Tetragonal AuSn2In from first principles

AuSn2In was derived from AuAg2In (Immm) by replacing Ag by Sn.

Our DFT code relaxed the cell in r2SCAN, with our DFT code's soft PAW datasets, plane waves to 500 eV, Gaussian smearing of 0.1 eV. A copy was also relaxed with PBEsol (our DFT code).

Computing times, on virtual CPUs of a shared AMD EPYC server
Method | k-points | One run
r2SCAN (our DFT code) | 13×13×13 | 97 s on 1 CPU
PBEsol (our DFT code) | 13×13×13 | 51 s on 1 CPU
mBEEF (VASP) | 13×13×13 | not given
r2SCAN+D3(BJ)-ATM (our DFT code) | 13×13×13 | 48 s on 1 CPU
HSE06 (our DFT code) | 11×11×11 | 47 s on 12 CPUs
One run is the wall time to compute the 4-atom cell from scratch, at fixed geometry with those k-points, plus any analysis of its bands, orbitals and charges, which differs between methods.

A machine-learned potential finds that this structure, once disturbed, distorts and gains at least 87 meV per atom. The plasma energy is the unscreened one, from the bands' slopes on the Fermi surface, which was sampled on a fine grid of its own, and not on the k-mesh. It is not the plasmon's energy, which is shifted by transitions between bands. Among metals that have been measured, Drude fits to optical data mostly come within 10% of such values for simple and noble metals. They are up to about 40% lower for transition metals and their compounds, and lower still for strongly correlated ones. The mean over directions is a root mean square. Spin-orbit coupling can matter with Au: in tests on metals with 5d elements, it lowered the plasma energy by 5% typically and 17% at most. The product ρλ of resistivity and mean free path follows from the Fermi surface alone, which was sampled on a fine grid of its own, and not on the k-mesh. It assumes one mean free path λ for all electrons, and gives neither ρ nor λ by itself. The smaller it is, the less resistivity a thin film's or wire's surfaces add. As a guide to real films it is rough: among metals that have been measured, fits to resistivity against thickness match it for some, and are larger for most, at times tenfold. The mean over directions is a harmonic one. Spin-orbit coupling can matter with Au: in tests on W and Pt, it raised ρλ by 10 to 25%.

data_AuSn2In
_symmetry_space_group_name_H-M 'I4/mmm'
_symmetry_Int_Tables_number 139
_cell_length_a 4.616
_cell_length_b 4.616
_cell_length_c 8.994
_cell_angle_alpha 90
_cell_angle_beta 90
_cell_angle_gamma 90
loop_
_atom_site_label
_atom_site_fract_x
_atom_site_fract_y
_atom_site_fract_z
Sn1 0 0.5 0.25
In1 0 0 0.5
Au1 0 0 0

Property | Method and value
Formation energy (eV/atom) | r2SCAN gives 0.128, PBEsol gives 0.000
Volume per atom (Å³) | r2SCAN gives 23.95, PBEsol gives 23.25
Drude plasma energy (mean over directions), in eV | r2SCAN gives 8.52, PBEsol gives 8.37
Resistivity times mean free path, ρλ (mean over directions), in 10⁻¹⁶ Ω m² | r2SCAN gives 9.39, PBEsol gives 9.20

It has no band gap in r2SCAN. It has none in HSE06 either.

At 0 K, PBEsol finds it unstable against strain. In r2SCAN it is unstable against its elements.